Relaxed structures: MgSn2GeO4

Hydrostatic pressure was applied to MgSn2GeO4. The atoms and the lattice relaxed at each pressure.

MgSn2GeO4 (Cm), unstable to distortion according to a learned potential, relaxed in rev-vdW-DF2 (VASP):
{"group": "Cm", "cell": {"a": 4.824, "b": 4.491, "c": 11.448, "beta": 99.94}, "sites": [["Ge", "2a", 0.1698, 0, 0.7743], ["Mg", "2a", 0.4136, 0.5, 0.2829], ["O", "2a", 0.065, 0, 0.452], ["O", "2a", 0.303, 0.5, 0.8255], ["O", "2a", 0.3337, 0, 0.9511], ["O", "2a", 0.4872, 0, 0.2926], ["Sn", "2a", 0.0205, 0.5, 0.4956], ["Sn", "2a", 0.2903, 0.5, 0.0091]]}

MgSn2GeO4 (Cm), at 0.5 GPa, relaxed in rev-vdW-DF2 (VASP):
{"group": "Cm", "cell": {"a": 4.791, "b": 4.488, "c": 11.386, "beta": 100.08}, "sites": [["Ge", "2a", 0.1665, 0, 0.7729], ["Mg", "2a", 0.4186, 0.5, 0.2824], ["O", "2a", 0.066, 0, 0.4529], ["O", "2a", 0.2981, 0.5, 0.8247], ["O", "2a", 0.3305, 0, 0.9512], ["O", "2a", 0.4876, 0, 0.2925], ["Sn", "2a", 0.0254, 0.5, 0.4969], ["Sn", "2a", 0.2905, 0.5, 0.0096]]}

MgSn2GeO4 (Cm), at 1 GPa, relaxed in rev-vdW-DF2 (VASP):
{"group": "Cm", "cell": {"a": 4.755, "b": 4.486, "c": 11.34, "beta": 100.19}, "sites": [["Ge", "2a", 0.1643, 0, 0.772], ["Mg", "2a", 0.4234, 0.5, 0.2819], ["O", "2a", 0.0655, 0, 0.4536], ["O", "2a", 0.2939, 0.5, 0.8242], ["O", "2a", 0.328, 0, 0.9514], ["O", "2a", 0.4866, 0, 0.2922], ["Sn", "2a", 0.0298, 0.5, 0.4978], ["Sn", "2a", 0.2916, 0.5, 0.0101]]}

MgSn2GeO4 (Cm), at 2 GPa, relaxed in rev-vdW-DF2 (VASP):
{"group": "Cm", "cell": {"a": 4.656, "b": 4.493, "c": 11.293, "beta": 100.91}, "sites": [["Ge", "2a", 0.1501, 0, 0.7701], ["Mg", "2a", 0.4445, 0.5, 0.2807], ["O", "2a", 0.0692, 0, 0.4548], ["O", "2a", 0.2748, 0.5, 0.8235], ["O", "2a", 0.3157, 0, 0.9518], ["O", "2a", 0.486, 0, 0.2915], ["Sn", "2a", 0.0506, 0.5, 0.4994], ["Sn", "2a", 0.2922, 0.5, 0.0111]]}
